Relaxed structures: VNiGe

Films of VNiGe with (010) faces were cut to different thicknesses. Each has the bulk's composition, and bare surfaces. Indices refer to the conventional cell of the ordered crystal (P21/m). The in-plane lattice was held at the bulk's, and all atoms relaxed.

The (010) surface of VNiGe (P21/m), 4.0 Å film, relaxed in r2SCAN:
6
Lattice="6.7766 0 0 -0.2882 2.7467 0 0 0 15.0181" pbc="T T F"
Ge 4.746 0.859 6.252
Ni 2.61 1.971 6.575
V 0.485 0.422 6.769
V 6.003 2.324 8.249
Ni 3.879 0.775 8.443
Ge 1.742 1.888 8.766

The (010) surface of VNiGe (P21/m), 4.0 Å film, relaxed in PBEsol:
6
Lattice="6.7515 0.0001 0 -0.287 2.7262 0 0 0 15.0181" pbc="T T F"
Ge 4.731 0.849 6.249
Ni 2.593 1.959 6.576
V 0.492 0.424 6.77
V 5.973 2.302 8.249
Ni 3.871 0.767 8.442
Ge 1.733 1.877 8.77

The (010) surface of VNiGe (P21/m), 4.0 Å film, relaxed in r2SCAN+rVV10:
6
Lattice="6.7588 -0.0013 0 -0.2879 2.7327 0 0 0 15.0181" pbc="T T F"
Ge 4.747 0.868 6.255
Ni 2.605 1.966 6.578
V 0.496 0.42 6.756
V 5.975 2.311 8.263
Ni 3.866 0.765 8.44
Ge 1.723 1.863 8.763

The (010) surface of VNiGe (P21/m), 6.1 Å film, relaxed in r2SCAN:
9
Lattice="6.7766 0 0 -0.2882 2.7467 0 0 0 17.0362" pbc="T T F"
Ge 4.958 1.015 6.372
V 0.598 0.327 6.573
Ni 2.735 2 6.556
Ni 3.833 0.747 8.518
Ge 1.544 1.786 8.518
V 5.857 2.368 8.518
V 0.598 0.327 10.464
Ni 2.735 2 10.48
Ge 4.958 1.015 10.665

The (010) surface of VNiGe (P21/m), 6.1 Å film, relaxed in PBEsol:
9
Lattice="6.7515 0.0001 0 -0.287 2.7262 0 0 0 17.0362" pbc="T T F"
Ge 4.941 1.023 6.382
V 0.604 0.306 6.56
Ni 2.713 2.004 6.561
Ni 3.824 0.759 8.518
Ge 1.525 1.716 8.518
V 5.85 2.356 8.518
V 0.604 0.306 10.477
Ni 2.713 2.004 10.475
Ge 4.941 1.023 10.654

The (010) surface of VNiGe (P21/m), 6.1 Å film, relaxed in r2SCAN+rVV10:
9
Lattice="6.7588 -0.0013 0 -0.2879 2.7327 0 0 0 17.0362" pbc="T T F"
Ge 4.947 1.021 6.372
V 0.6 0.305 6.553
Ni 2.724 2.006 6.564
Ni 3.826 0.756 8.518
Ge 1.527 1.735 8.518
V 5.847 2.364 8.518
V 0.6 0.305 10.483
Ni 2.724 2.006 10.472
Ge 4.947 1.021 10.664

The (010) surface of VNiGe (P21/m), 8.1 Å film, relaxed in r2SCAN:
12
Lattice="6.7766 0 0 -0.2882 2.7467 0 0 0 19.0543" pbc="T T F"
Ge 4.92 0.992 6.367
Ni 2.709 1.973 6.537
V 0.585 0.33 6.585
Ni 3.767 0.724 8.514
Ge 1.529 1.812 8.537
V 5.847 2.349 8.466
Ge 4.96 0.935 10.517
Ni 2.721 2.023 10.54
V 0.642 0.398 10.588
Ni 3.779 0.774 12.517
V 5.903 2.416 12.469
Ge 1.568 1.754 12.687

The (010) surface of VNiGe (P21/m), 8.1 Å film, relaxed in PBEsol:
12
Lattice="6.7515 0.0001 0 -0.287 2.7262 0 0 0 19.0543" pbc="T T F"
Ge 4.89 0.983 6.373
Ni 2.682 1.965 6.541
V 0.583 0.331 6.595
Ni 3.748 0.72 8.512
Ge 1.515 1.788 8.548
V 5.824 2.331 8.464
Ge 4.949 0.938 10.507
Ni 2.716 2.007 10.542
V 0.64 0.395 10.59
Ni 3.782 0.761 12.513
V 5.882 2.395 12.459
Ge 1.574 1.743 12.681

The (010) surface of VNiGe (P21/m), 8.1 Å film, relaxed in r2SCAN+rVV10:
12
Lattice="6.7588 -0.0013 0 -0.2879 2.7327 0 0 0 19.0543" pbc="T T F"
Ge 4.909 0.991 6.369
Ni 2.703 1.971 6.54
V 0.589 0.326 6.578
Ni 3.757 0.72 8.516
Ge 1.522 1.794 8.538
V 5.831 2.339 8.468
Ge 4.948 0.937 10.516
Ni 2.714 2.011 10.538
V 0.64 0.393 10.587
Ni 3.768 0.761 12.514
V 5.882 2.405 12.476
Ge 1.562 1.74 12.686

The (010) surface of VNiGe (P21/m), 10.1 Å film, relaxed in r2SCAN:
15
Lattice="6.7766 0 0 -0.2882 2.7467 0 0 0 21.0724" pbc="T T F"
Ge 4.943 1.002 6.365
Ni 2.725 1.983 6.529
V 0.606 0.345 6.588
Ni 3.775 0.724 8.495
Ge 1.546 1.831 8.535
V 5.853 2.352 8.487
V 0.637 0.412 10.536
Ge 4.968 0.912 10.536
Ni 2.781 2.025 10.536
Ge 1.546 1.831 12.537
Ni 3.775 0.724 12.577
V 5.853 2.352 12.586
V 0.606 0.345 14.484
Ni 2.725 1.983 14.543
Ge 4.943 1.002 14.707

The (010) surface of VNiGe (P21/m), 10.1 Å film, relaxed in PBEsol:
15
Lattice="6.7515 0.0001 0 -0.287 2.7262 0 0 0 21.0724" pbc="T T F"
Ge 4.919 0.993 6.375
Ni 2.704 1.973 6.534
V 0.608 0.346 6.597
Ni 3.766 0.721 8.5
Ge 1.537 1.808 8.541
V 5.834 2.332 8.489
V 0.639 0.408 10.536
Ge 4.961 0.912 10.536
Ni 2.771 2.009 10.536
Ge 1.537 1.808 12.531
Ni 3.766 0.721 12.572
V 5.834 2.332 12.584
V 0.608 0.346 14.476
Ni 2.704 1.973 14.538
Ge 4.919 0.993 14.697

The (010) surface of VNiGe (P21/m), 10.1 Å film, relaxed in r2SCAN+rVV10:
15
Lattice="6.7588 -0.0013 0 -0.2879 2.7327 0 0 0 21.0724" pbc="T T F"
Ge 4.93 0.999 6.367
Ni 2.718 1.978 6.533
V 0.608 0.34 6.582
Ni 3.765 0.72 8.499
Ge 1.539 1.813 8.536
V 5.836 2.339 8.488
V 0.635 0.406 10.536
Ge 4.956 0.913 10.536
Ni 2.771 2.015 10.536
Ge 1.539 1.813 12.536
Ni 3.765 0.72 12.573
V 5.836 2.339 12.585
V 0.608 0.34 14.49
Ni 2.718 1.978 14.539
Ge 4.93 0.999 14.705
